Relaxed structures: PdAu2Sn3

In PdAu2Sn3, one Pd atom in 4 was replaced by Ni or Ag. All runs used one cell of 24 atoms, in which the atoms and the lattice relaxed.

PdAu2Sn3 (R-3c), relaxed in r2SCAN (our DFT code):
{"group": "R-3c", "cell": {"a": 7.347, "c": 16.834}, "sites": [["Au", "12c", 0, 0, 0.1676], ["Pd", "6b", 0, 0, 0], ["Sn", "18e", 0, 0.3435, 0.25]]}

PdAu2Sn3 (R-3c), relaxed in PBEsol (our DFT code):
{"group": "R-3c", "cell": {"a": 7.311, "c": 16.682}, "sites": [["Au", "12c", 0, 0, 0.1676], ["Pd", "6b", 0, 0, 0], ["Sn", "18e", 0, 0.3434, 0.25]]}

PdAu2Sn3 (R-3c), relaxed in SOGGA (VASP):
{"group": "R-3c", "cell": {"a": 7.28, "c": 16.566}, "sites": [["Au", "12c", 0, 0, 0.1676], ["Pd", "6b", 0, 0, 0], ["Sn", "18e", 0, 0.343, 0.25]]}

PdAu2Sn3 (R-3c), relaxed in r2SCAN+rVV10 (our DFT code):
{"group": "R-3c", "cell": {"a": 7.307, "c": 16.748}, "sites": [["Au", "12c", 0, 0, 0.1676], ["Pd", "6b", 0, 0, 0], ["Sn", "18e", 0, 0.3432, 0.25]]}

Ni substituting for Pd in PdAu2Sn3 (R-3c), 1 in 4, relaxed in r2SCAN (our DFT code):
{"group": "R-3", "cell": {"a": 7.333, "c": 33.396}, "sites": [["Au", "6c", 0, 0, 0.0826], ["Au", "6c", 0, 0, 0.1661], ["Au", "6c", 0, 0, 0.3339], ["Au", "6c", 0, 0, 0.4159], ["Ni", "3a", 0, 0, 0], ["Pd", "3b", 0, 0, 0.5], ["Pd", "6c", 0, 0, 0.2506], ["Sn", "18f", 0.0008, 0.3437, 0.8754], ["Sn", "18f", 0.0082, 0.6566, 0.6272]]}

Ni substituting for Pd in PdAu2Sn3 (R-3c), 1 in 4, relaxed in PBEsol (our DFT code):
{"group": "R-3", "cell": {"a": 7.299, "c": 33.113}, "sites": [["Au", "6c", 0, 0, 0.0826], ["Au", "6c", 0, 0, 0.166], ["Au", "6c", 0, 0, 0.334], ["Au", "6c", 0, 0, 0.4159], ["Ni", "3a", 0, 0, 0], ["Pd", "3b", 0, 0, 0.5], ["Pd", "6c", 0, 0, 0.2506], ["Sn", "18f", 0.0008, 0.3437, 0.8755], ["Sn", "18f", 0.0075, 0.6566, 0.627]]}

Ni substituting for Pd in PdAu2Sn3 (R-3c), 1 in 4, relaxed in SOGGA (VASP):
{"group": "R-3", "cell": {"a": 7.266, "c": 32.885}, "sites": [["Au", "6c", 0, 0, 0.0826], ["Au", "6c", 0, 0, 0.166], ["Au", "6c", 0, 0, 0.3339], ["Au", "6c", 0, 0, 0.4159], ["Ni", "3a", 0, 0, 0], ["Pd", "3b", 0, 0, 0.5], ["Pd", "6c", 0, 0, 0.2506], ["Sn", "18f", 0.0007, 0.3432, 0.8754], ["Sn", "18f", 0.0074, 0.6571, 0.627]]}

Ni substituting for Pd in PdAu2Sn3 (R-3c), 1 in 4, relaxed in r2SCAN+rVV10 (our DFT code):
{"group": "R-3", "cell": {"a": 7.293, "c": 33.236}, "sites": [["Au", "6c", 0, 0, 0.0826], ["Au", "6c", 0, 0, 0.1661], ["Au", "6c", 0, 0, 0.3339], ["Au", "6c", 0, 0, 0.4159], ["Ni", "3a", 0, 0, 0], ["Pd", "3b", 0, 0, 0.5], ["Pd", "6c", 0, 0, 0.2506], ["Sn", "18f", 0.0008, 0.6574, 0.8754], ["Sn", "18f", 0.0081, 0.3511, 0.6272]]}

Ag substituting for Pd in PdAu2Sn3 (R-3c), 1 in 4, relaxed in r2SCAN (our DFT code):
{"group": "R-3", "cell": {"a": 7.399, "c": 33.656}, "sites": [["Ag", "3a", 0, 0, 0], ["Au", "6c", 0, 0, 0.0827], ["Au", "6c", 0, 0, 0.1656], ["Au", "6c", 0, 0, 0.3337], ["Au", "6c", 0, 0, 0.417], ["Pd", "3b", 0, 0, 0.5], ["Pd", "6c", 0, 0, 0.2488], ["Sn", "18f", 0.0002, 0.3424, 0.1253], ["Sn", "18f", 0.0004, 0.3228, 0.2896]]}

Ag substituting for Pd in PdAu2Sn3 (R-3c), 1 in 4, relaxed in PBEsol (our DFT code):
{"group": "R-3", "cell": {"a": 7.363, "c": 33.348}, "sites": [["Ag", "3a", 0, 0, 0], ["Au", "6c", 0, 0, 0.0829], ["Au", "6c", 0, 0, 0.1657], ["Au", "6c", 0, 0, 0.3338], ["Au", "6c", 0, 0, 0.4169], ["Pd", "3b", 0, 0, 0.5], ["Pd", "6c", 0, 0, 0.2489], ["Sn", "18f", 0.0001, 0.3423, 0.1254], ["Sn", "18f", 0.0006, 0.6772, 0.7101]]}

Ag substituting for Pd in PdAu2Sn3 (R-3c), 1 in 4, relaxed in SOGGA (VASP):
{"group": "R-3", "cell": {"a": 7.325, "c": 33.123}, "sites": [["Ag", "3a", 0, 0, 0], ["Au", "6c", 0, 0, 0.0829], ["Au", "6c", 0, 0, 0.1658], ["Au", "6c", 0, 0, 0.3338], ["Au", "6c", 0, 0, 0.4169], ["Pd", "3b", 0, 0, 0.5], ["Pd", "6c", 0, 0, 0.249], ["Sn", "18f", 0.0001, 0.3419, 0.1253], ["Sn", "18f", 0.0007, 0.6767, 0.7101]]}

Ag substituting for Pd in PdAu2Sn3 (R-3c), 1 in 4, relaxed in r2SCAN+rVV10 (our DFT code):
{"group": "R-3", "cell": {"a": 7.355, "c": 33.486}, "sites": [["Ag", "3a", 0, 0, 0], ["Au", "6c", 0, 0, 0.0828], ["Au", "6c", 0, 0, 0.1658], ["Au", "6c", 0, 0, 0.3338], ["Au", "6c", 0, 0, 0.417], ["Pd", "3b", 0, 0, 0.5], ["Pd", "6c", 0, 0, 0.2489], ["Sn", "18f", 0, 0.6769, 0.7102], ["Sn", "18f", 0.0001, 0.3419, 0.1253]]}
